Relaxed structures: VMoGe4

In VMoGe4, a fraction x of the Ge atoms was replaced by Si. Every composition used one cell of 12 atoms with 8 of these sites, and the atoms and the lattice relaxed.

VMoGe4 (Cmme), relaxed in r2SCAN (our DFT code):
{"group": "Cmme", "cell": {"a": 4.654, "b": 8.194, "c": 9.297}, "sites": [["Ge", "8m", 0, 0.0875, 0.6278], ["Ge", "8m", 0, 0.0892, 0.1227], ["Mo", "4g", 0, 0.25, 0.3756], ["V", "4g", 0, 0.25, 0.8757]]}

VMoGe4 (Cmme), relaxed in PBEsol (our DFT code):
{"group": "Cmme", "cell": {"a": 4.625, "b": 8.181, "c": 9.24}, "sites": [["Ge", "8m", 0, 0.0873, 0.6279], ["Ge", "8m", 0, 0.0891, 0.1225], ["Mo", "4g", 0, 0.25, 0.3756], ["V", "4g", 0, 0.25, 0.8756]]}

VMoGe4 (Cmme), relaxed in BEEF-vdW (VASP):
{"group": "Cmme", "cell": {"a": 4.686, "b": 8.302, "c": 9.363}, "sites": [["Ge", "8m", 0, 0.0877, 0.6278], ["Ge", "8m", 0, 0.0897, 0.1226], ["Mo", "4g", 0, 0.25, 0.3757], ["V", "4g", 0, 0.25, 0.8754]]}

VMoGe4 (Cmme), relaxed in HSE06 (our DFT code):
{"group": "Cmme", "cell": {"a": 4.627, "b": 8.169, "c": 9.249}, "sites": [["Ge", "8m", 0, 0.0878, 0.6279], ["Ge", "8m", 0, 0.0897, 0.1226], ["Mo", "4g", 0, 0.25, 0.3755], ["V", "4g", 0, 0.25, 0.8758]]}

VMoGe4 (Cmme), relaxed in LDA (CP2K):
{"group": "Cmme", "cell": {"a": 4.593, "b": 8.105, "c": 9.175}, "sites": [["Ge", "8m", 0, 0.0875, 0.6284], ["Ge", "8m", 0, 0.0895, 0.122], ["Mo", "4g", 0, 0.25, 0.3754], ["V", "4g", 0, 0.25, 0.8756]]}

VMoSiGe3 (Cm), relaxed in PBEsol (our DFT code):
{"group": "Cm", "cell": {"a": 8.081, "b": 4.587, "c": 9.16, "beta": 90.09}, "sites": [["Ge", "2a", 0.1633, 0, 0.2509], ["Ge", "2a", 0.1645, 0, 0.7492], ["Ge", "2a", 0.1647, 0.5, 0.4968], ["Ge", "2a", 0.3356, 0.5, 0.7572], ["Ge", "2a", 0.3366, 0.5, 0.2436], ["Ge", "2a", 0.3368, 0, 0.0027], ["Mo", "2a", 0, 0.5, 0.7496], ["Mo", "2a", 0.4994, 0.5, 0.5003], ["Si", "2a", 0.1574, 0.5, 0.0023], ["Si", "2a", 0.3404, 0, 0.4973], ["V", "2a", 0, 0.5, 0.2491], ["V", "2a", 0.0012, 0, 0.0009]]}

VMoSiGe3 (Cm), relaxed in BEEF-vdW (VASP):
{"group": "Cm", "cell": {"a": 8.181, "b": 4.639, "c": 9.267, "beta": 90.1}, "sites": [["Ge", "2a", 0.1631, 0, 0.2518], ["Ge", "2a", 0.1645, 0, 0.7483], ["Ge", "2a", 0.165, 0.5, 0.4968], ["Ge", "2a", 0.3356, 0.5, 0.7581], ["Ge", "2a", 0.3365, 0, 0.0027], ["Ge", "2a", 0.3368, 0.5, 0.2427], ["Mo", "2a", 0.0001, 0.5, 0.7496], ["Mo", "2a", 0.4992, 0.5, 0.5003], ["Si", "2a", 0.1559, 0.5, 0.0022], ["Si", "2a", 0.3415, 0, 0.4974], ["V", "2a", 0.0001, 0.5, 0.2492], ["V", "2a", 0.0016, 0, 0.0008]]}

VMoSi2Ge2 (Aem2), relaxed in PBEsol (our DFT code):
{"group": "Aem2", "cell": {"a": 9.073, "b": 4.544, "c": 7.991}, "sites": [["Ge", "4c", 0.1216, 0.25, 0.4153], ["Ge", "4c", 0.3709, 0.25, 0.9144], ["Mo", "4c", 0.3751, 0.25, 0.2464], ["Si", "4c", 0.1229, 0.25, 0.09], ["Si", "4c", 0.3725, 0.25, 0.5867], ["V", "4c", 0.1238, 0.25, 0.7472]]}

VMoSi2Ge2 (Aem2), relaxed in BEEF-vdW (VASP):
{"group": "Aem2", "cell": {"a": 9.161, "b": 4.587, "c": 8.075}, "sites": [["Ge", "4c", 0.1215, 0.25, 0.4157], ["Ge", "4c", 0.3707, 0.25, 0.9146], ["Mo", "4c", 0.3751, 0.25, 0.2457], ["Si", "4c", 0.123, 0.25, 0.0906], ["Si", "4c", 0.3727, 0.25, 0.5869], ["V", "4c", 0.1239, 0.25, 0.7464]]}

VMoSi2Ge2 (Aem2), relaxed in HSE06 (our DFT code):
{"group": "Aem2", "cell": {"a": 9.074, "b": 4.543, "c": 7.976}, "sites": [["Ge", "4c", 0.1217, 0.25, 0.4148], ["Ge", "4c", 0.3709, 0.25, 0.914], ["Mo", "4c", 0.375, 0.25, 0.2462], ["Si", "4c", 0.1229, 0.25, 0.0907], ["Si", "4c", 0.3724, 0.25, 0.5873], ["V", "4c", 0.1235, 0.25, 0.7469]]}

VMoSi2Ge2 (Aem2), relaxed in LDA (CP2K):
{"group": "Aem2", "cell": {"a": 9.02, "b": 4.519, "c": 7.924}, "sites": [["Ge", "4c", 0.1212, 0.25, 0.415], ["Ge", "4c", 0.3705, 0.25, 0.9141], ["Mo", "4c", 0.375, 0.25, 0.2466], ["Si", "4c", 0.1225, 0.25, 0.0902], ["Si", "4c", 0.3722, 0.25, 0.5867], ["V", "4c", 0.1238, 0.25, 0.7474]]}

V2Mo2Si7Ge (Cm), relaxed in PBEsol (our DFT code):
{"group": "Cm", "cell": {"a": 7.838, "b": 4.483, "c": 8.956, "beta": 90.04}, "sites": [["Ge", "2a", 0.1659, 0, 0.2466], ["Mo", "2a", 0.0001, 0.5, 0.7503], ["Mo", "2a", 0.4984, 0.5, 0.5018], ["Si", "2a", 0.1646, 0, 0.7538], ["Si", "2a", 0.1648, 0.5, 0.4964], ["Si", "2a", 0.1651, 0.5, 0.0026], ["Si", "2a", 0.3341, 0.5, 0.7535], ["Si", "2a", 0.3353, 0.5, 0.2472], ["Si", "2a", 0.3355, 0, 0.5002], ["Si", "2a", 0.3373, 0, 0.9995], ["V", "2a", 0.0002, 0.5, 0.2484], ["V", "2a", 0.4987, 0.5, 0.9998]]}

V2Mo2Si7Ge (Cm), relaxed in BEEF-vdW (VASP):
{"group": "Cm", "cell": {"a": 7.89, "b": 4.516, "c": 9.022, "beta": 90.04}, "sites": [["Ge", "2a", 0.1665, 0, 0.2465], ["Mo", "2a", 0.0001, 0.5, 0.7503], ["Mo", "2a", 0.4983, 0.5, 0.5022], ["Si", "2a", 0.1649, 0, 0.7539], ["Si", "2a", 0.1651, 0.5, 0.4962], ["Si", "2a", 0.1655, 0.5, 0.0027], ["Si", "2a", 0.3336, 0.5, 0.7536], ["Si", "2a", 0.3352, 0, 0.5007], ["Si", "2a", 0.3353, 0.5, 0.2472], ["Si", "2a", 0.3371, 0, 0.9989], ["V", "2a", 0, 0.5, 0.2484], ["V", "2a", 0.4985, 0.5, 0.9993]]}

VMoSi4 (Cmme), relaxed in PBEsol (our DFT code):
{"group": "Cmme", "cell": {"a": 4.462, "b": 7.796, "c": 8.906}, "sites": [["Mo", "4g", 0, 0.25, 0.3747], ["Si", "8m", 0, 0.0846, 0.6288], ["Si", "8m", 0, 0.0851, 0.1219], ["V", "4g", 0, 0.25, 0.8767]]}

VMoSi4 (Cmme), relaxed in BEEF-vdW (VASP):
{"group": "Cmme", "cell": {"a": 4.491, "b": 7.841, "c": 8.965}, "sites": [["Mo", "4g", 0, 0.25, 0.3747], ["Si", "8m", 0, 0.0842, 0.6289], ["Si", "8m", 0, 0.0846, 0.1219], ["V", "4g", 0, 0.25, 0.8767]]}

VMoSi4 (Cmme), relaxed in HSE06 (our DFT code):
{"group": "Cmme", "cell": {"a": 4.46, "b": 7.773, "c": 8.903}, "sites": [["Mo", "4g", 0, 0.25, 0.3745], ["Si", "8m", 0, 0.0852, 0.6289], ["Si", "8m", 0, 0.0857, 0.1219], ["V", "4g", 0, 0.25, 0.8771]]}

VMoSi4 (Cmme), relaxed in LDA (CP2K):
{"group": "Cmme", "cell": {"a": 4.441, "b": 7.737, "c": 8.861}, "sites": [["Mo", "4g", 0, 0.25, 0.3745], ["Si", "8m", 0, 0.0847, 0.6291], ["Si", "8m", 0, 0.0852, 0.1216], ["V", "4g", 0, 0.25, 0.8767]]}
